Orthorhombic W3MoC4 from first principles

This crystal was derived from W3MoN4 (Pmm2; itself made from WN by substitution) by replacing N by C.

How was it computed?
PBE: plane-wave DFT (Quantum ESPRESSO), gave the structure
PET-OMAD-S: machine-learned potential, relaxed for itself

Computing times, on virtual CPUs of a shared server
Method | k-points | One run
PBE (Quantum ESPRESSO) | 13×7×8 | 87 s on 8 CPUs
revTPSS (VASP) | 13×7×8 | not given
PET-OMAD-S | n/a | under 1 s on 1 CPU
One run is the wall time to compute the 8-atom cell from scratch, at fixed geometry with those k-points, plus any analysis of its bands, orbitals and charges, which differs between methods.

The density of states is a broadened average over interpolated bands, and can be 20% or more from the value at the Fermi level itself. The formation energy's elemental references include diamond-cubic C.

Where are the atoms?
The crystal is orthorhombic (Pmm2). Its primitive cell in JSON:
{"lattice_angstrom": [[2.9204, 0.0, 0.0], [0.0, 5.6844, 0.0], [0.0, 0.0, 5.0575]], "species": ["C", "C", "C", "C", "Mo", "W", "W", "W"], "fractional": [[0.5, 0.7501, 0.8329], [0.5, 0.2499, 0.8329], [0.0, 0.7506, 0.3338], [0.0, 0.2494, 0.3338], [0.0, 0.0, 0.9992], [0.0, 0.5, 0.0003], [0.5, 0.0, 0.5009], [0.5, 0.5, 0.4997]]}

What is known of its stability?
At 0 K, PET-OMAD-S finds no imaginary vibration in a supercell of 32 atoms.

What does the calculation predict?
Property | Method and value
Formation energy (eV/atom) | PBE gives −0.198, PET-OMAD-S gives −0.232
Volume per atom (Å³) | PBE gives 10.49, PET-OMAD-S gives 10.28
Bulk modulus (GPa) | PET-OMAD-S gives 357
Density of states within 0.4 eV of E_F (states/eV per atom) | PBE gives 0.17

It has no band gap in PBE.